Relaxed structures: SrCaTi2O6

One point defect at a time was put into SrCaTi2O6: O vacancy (site 2 of 2); Ca vacancy; Ti-on-Ca antisite. The perfect cell has 40 atoms. Its lattice was held, and the atoms relaxed.

A neutral O vacancy (site 2 of 2) in SrCaTi2O6 (I-42m), 40-atom cell, spin-polarized, relaxed in PBEsol:
{"group": "F222", "cell": {"a": 10.811, "b": 10.811, "c": 15.61}, "sites": [["Ca", "8f", 0, 0.2459, 0], ["Ca", "8i", 0.25, 0.0103, 0.75], ["O", "4a", 0, 0, 0], ["O", "4b", 0, 0, 0.5], ["O", "4d", 0.25, 0.25, 0.75], ["O", "8g", 0, 0, 0.2496], ["O", "8h", 0.25, 0.25, 0.0011], ["O", "16k", 0.1026, 0.1472, 0.6198], ["O", "16k", 0.1034, 0.1495, 0.1245], ["O", "16k", 0.1477, 0.103, 0.8723], ["O", "16k", 0.1506, 0.1046, 0.3627], ["Sr", "8e", 0.2478, 0, 0.5], ["Sr", "8j", 0.0038, 0.25, 0.75], ["Ti", "8g", 0, 0, 0.1258], ["Ti", "8g", 0, 0, 0.3734], ["Ti", "8h", 0.25, 0.25, 0.1183], ["Ti", "8h", 0.25, 0.25, 0.626]]}

A neutral Ca vacancy in SrCaTi2O6 (I-42m), 40-atom cell, spin-polarized, relaxed in PBEsol:
{"group": "I-4m2", "cell": {"a": 7.644, "c": 15.61}, "sites": [["Ca", "2b", 0, 0, 0.5], ["Ca", "2c", 0, 0.5, 0.25], ["Ca", "2d", 0, 0.5, 0.75], ["O", "8g", 0.2371, 0.2371, 0.5], ["O", "8h", 0.2414, 0.2586, 0.25], ["O", "8i", 0, 0.21, 0.3774], ["O", "8i", 0, 0.2275, 0.872], ["O", "8i", 0, 0.2844, 0.6334], ["O", "8i", 0, 0.2925, 0.1278], ["Sr", "4e", 0, 0, 0.2505], ["Sr", "4f", 0, 0.5, 0.5026], ["Ti", "16j", 0.2473, 0.249, 0.1238]]}

A neutral Ti-on-Ca antisite in SrCaTi2O6 (I-42m), 40-atom cell, spin-polarized, relaxed in PBEsol:
{"group": "I-4m2", "cell": {"a": 7.644, "c": 15.61}, "sites": [["Ca", "2b", 0, 0, 0.5], ["Ca", "2c", 0, 0.5, 0.25], ["Ca", "2d", 0, 0.5, 0.75], ["O", "8g", 0.2215, 0.2215, 0.5], ["O", "8h", 0.2332, 0.2668, 0.75], ["O", "8i", 0, 0.1819, 0.9093], ["O", "8i", 0, 0.2013, 0.3685], ["O", "8i", 0, 0.294, 0.1319], ["O", "8i", 0, 0.3109, 0.6282], ["Sr", "4e", 0, 0, 0.2397], ["Sr", "4f", 0, 0.5, 0.0013], ["Ti", "2a", 0, 0, 0], ["Ti", "16j", 0.244, 0.2454, 0.6233]]}
